Relaxed structures: As

Sheets with different numbers of (010) layers were taken from layered As, stacked as in the bulk. Each sheet stands free in vacuum, and its atoms and in-plane lattice relaxed.

As (Cmce), relaxed in r2SCAN+D3(BJ) (VASP):
{"group": "Cmce", "cell": {"a": 3.65, "b": 11.083, "c": 4.614}, "sites": [["As", "8f", 0, 0.1077, 0.9307]]}

As (Cmce), relaxed in rev-vdW-DF2 (VASP):
{"group": "Cmce", "cell": {"a": 3.755, "b": 11.03, "c": 4.438}, "sites": [["As", "8f", 0, 0.1111, 0.9406]]}

A sheet of As (Cmce), 1 layer, relaxed in r2SCAN+D3(BJ) (VASP):
4
Lattice="3.622 0 0 0 4.7536 0 0 0 15.4533" pbc="T T F"
As 0 0.351 6.544
As 1.811 2.026 6.544
As 1.811 2.728 8.909
As 0 4.403 8.909

A sheet of As (Cmce), 1 layer, relaxed in rev-vdW-DF2 (VASP):
4
Lattice="3.7016 0 0 0 4.6141 0 0 0 15.4533" pbc="T T F"
As 0 0.302 6.518
As 1.851 2.005 6.518
As 1.851 2.609 8.936
As 0 4.312 8.936

A sheet of As (Cmce), 1 layer, relaxed in LDA (CP2K) (doubtful: it relaxed to a cell whose proportions differ from the given one's by over 8%):
4
Lattice="3.7073 0 0 0 4.254 0 0 0 15.4533" pbc="T T F"
As 0 0.229 6.526
As 1.854 1.898 6.526
As 1.854 2.356 8.927
As 0 4.025 8.927

A sheet of As (Cmce), 2 layers, relaxed in r2SCAN+D3(BJ) (VASP):
8
Lattice="3.6346 0 0 0 4.688 0 0 0 20.9673" pbc="T T F"
As 0 0.336 6.525
As 1.817 2.008 6.525
As 1.817 2.68 8.902
As 0 4.352 8.902
As 1.817 0.336 12.065
As 0 2.008 12.065
As 0 2.681 14.442
As 1.817 4.352 14.442

A sheet of As (Cmce), 2 layers, relaxed in rev-vdW-DF2 (VASP):
8
Lattice="3.7258 0 0 0 4.5345 0 0 0 20.9673" pbc="T T F"
As 0 0.285 6.524
As 1.863 1.982 6.524
As 1.863 2.551 8.957
As 0 4.25 8.957
As 1.863 0.284 12.01
As 0 1.983 12.01
As 0 2.552 14.444
As 1.863 4.249 14.444

A sheet of As (Cmce), 2 layers, relaxed in LDA (CP2K):
8
Lattice="3.7024 0 0 0 4.219 0 0 0 20.9673" pbc="T T F"
As 0 0.222 6.584
As 1.851 1.887 6.584
As 1.851 2.331 9.008
As 0 3.997 9.008
As 1.851 0.222 11.959
As 0 1.888 11.959
As 0 2.332 14.383
As 1.851 3.997 14.383

A sheet of As (Cmce), 3 layers, relaxed in r2SCAN+D3(BJ) (VASP):
12
Lattice="3.6401 0 0 0 4.6643 0 0 0 26.4812" pbc="T T F"
As 0 0.331 6.512
As 1.82 2.001 6.512
As 1.82 2.662 8.891
As 0 4.334 8.891
As 1.82 0.331 12.049
As 0 2.001 12.049
As 0 2.663 14.433
As 1.82 4.334 14.433
As 0 0.33 17.59
As 1.82 2.002 17.59
As 1.82 2.664 19.969
As 0 4.333 19.969

A sheet of As (Cmce), 3 layers, relaxed in rev-vdW-DF2 (VASP):
12
Lattice="3.737 0 0 0 4.4821 0 0 0 26.4812" pbc="T T F"
As 0 0.274 6.512
As 1.869 1.967 6.512
As 1.869 2.513 8.954
As 0 4.21 8.954
As 1.869 0.273 12.016
As 0 1.968 12.016
As 0 2.514 14.465
As 1.869 4.209 14.465
As 0 0.272 17.528
As 1.869 1.969 17.528
As 1.869 2.515 19.97
As 0 4.208 19.97

A sheet of As (Cmce), 3 layers, relaxed in LDA (CP2K):
12
Lattice="3.7037 0 0 0 4.2058 0 0 0 26.4812" pbc="T T F"
As 0 0.219 6.639
As 1.852 1.884 6.639
As 1.852 2.32 9.065
As 0 3.989 9.065
As 1.852 0.221 12.021
As 0 1.882 12.021
As 0 2.324 14.46
As 1.852 3.985 14.46
As 0 0.217 17.416
As 1.852 1.886 17.416
As 1.852 2.322 19.842
As 0 3.987 19.842

A sheet of As (Cmce), 5 layers, relaxed in r2SCAN+D3(BJ) (VASP):
20
Lattice="3.644 0 0 0 4.6448 0 0 0 37.5091" pbc="T T F"
As 0 0.328 6.491
As 1.822 1.995 6.491
As 1.822 2.648 8.871
As 0 4.319 8.871
As 1.822 0.327 12.028
As 0 1.996 12.028
As 0 2.649 14.413
As 1.822 4.319 14.413
As 0 0.326 17.562
As 1.822 1.996 17.562
As 1.822 2.649 19.947
As 0 4.319 19.947
As 1.822 0.326 23.096
As 0 1.996 23.096
As 0 2.649 25.482
As 1.822 4.318 25.482
As 0 0.326 28.638
As 1.822 1.997 28.638
As 1.822 2.65 31.018
As 0 4.317 31.018

A sheet of As (Cmce), 5 layers, relaxed in rev-vdW-DF2 (VASP):
20
Lattice="3.7446 0 0 0 4.4542 0 0 0 37.5091" pbc="T T F"
As 0 0.268 6.502
As 1.872 1.959 6.502
As 1.872 2.492 8.946
As 0 4.189 8.946
As 1.872 0.267 12.01
As 0 1.96 12.01
As 0 2.493 14.463
As 1.872 4.188 14.463
As 0 0.267 17.527
As 1.872 1.961 17.527
As 1.872 2.494 19.982
As 0 4.188 19.982
As 1.872 0.266 23.046
As 0 1.961 23.046
As 0 2.494 25.499
As 1.872 4.187 25.499
As 0 0.265 28.563
As 1.872 1.962 28.563
As 1.872 2.495 31.007
As 0 4.186 31.007

A sheet of As (Cmce), 5 layers, relaxed in LDA (CP2K):
20
Lattice="3.7088 0 0 0 4.1995 0 0 0 37.5091" pbc="T T F"
As 0 0.217 6.762
As 1.854 1.883 6.762
As 1.854 2.316 9.187
As 0 3.984 9.187
As 1.854 0.22 12.141
As 0 1.88 12.141
As 0 2.318 14.58
As 1.854 3.981 14.58
As 0 0.219 17.534
As 1.854 1.881 17.534
As 1.854 2.318 19.975
As 0 3.981 19.975
As 1.854 0.218 22.929
As 0 1.882 22.929
As 0 2.32 25.368
As 1.854 3.98 25.368
As 0 0.216 28.322
As 1.854 1.884 28.322
As 1.854 2.317 30.747
As 0 3.982 30.747
